Relaxed structures: GaBAsSb

Biaxial strain was applied to GaBAsSb in the (0001) plane. Positive strain is tensile. Indices refer to the conventional cell of the ordered crystal (R3m). The atoms and the rest of the lattice relaxed, so that the only stress is the imposed one.

GaBAsSb (R3m), relaxed in r2SCAN (VASP):
{"group": "R3m", "cell": {"a": 3.856, "c": 19.122}, "sites": [["As", "3a", 0, 0, 0.1148], ["B", "3a", 0, 0, 0.0059], ["Ga", "3a", 0, 0, 0.4955], ["Sb", "3a", 0, 0, 0.6337]]}

GaBAsSb (R3m), +0.8% biaxial strain in the (0001) plane, relaxed in r2SCAN (VASP):
{"group": "R3m", "cell": {"a": 3.887, "c": 19.074}, "sites": [["As", "3a", 0, 0, 0.8849], ["B", "3a", 0, 0, 0.9941], ["Ga", "3a", 0, 0, 0.5048], ["Sb", "3a", 0, 0, 0.3662]]}

GaBAsSb (R3m), +1.6% biaxial strain in the (0001) plane, relaxed in r2SCAN (VASP):
{"group": "R3m", "cell": {"a": 3.918, "c": 19.026}, "sites": [["As", "3a", 0, 0, 0.1154], ["B", "3a", 0, 0, 0.0059], ["Ga", "3a", 0, 0, 0.4949], ["Sb", "3a", 0, 0, 0.6339]]}

GaBAsSb (R3m), +2.4% biaxial strain in the (0001) plane, relaxed in r2SCAN (VASP):
{"group": "R3m", "cell": {"a": 3.949, "c": 18.981}, "sites": [["As", "3a", 0, 0, 0.1156], ["B", "3a", 0, 0, 0.0058], ["Ga", "3a", 0, 0, 0.4946], ["Sb", "3a", 0, 0, 0.634]]}

GaBAsSb (R3m), +2.4% biaxial strain in the (0001) plane, other dimensions held, relaxed in r2SCAN (VASP):
{"group": "R3m", "cell": {"a": 3.949, "c": 19.123}, "sites": [["As", "3a", 0, 0, 0.1154], ["B", "3a", 0, 0, 0.006], ["Ga", "3a", 0, 0, 0.4946], ["Sb", "3a", 0, 0, 0.634]]}
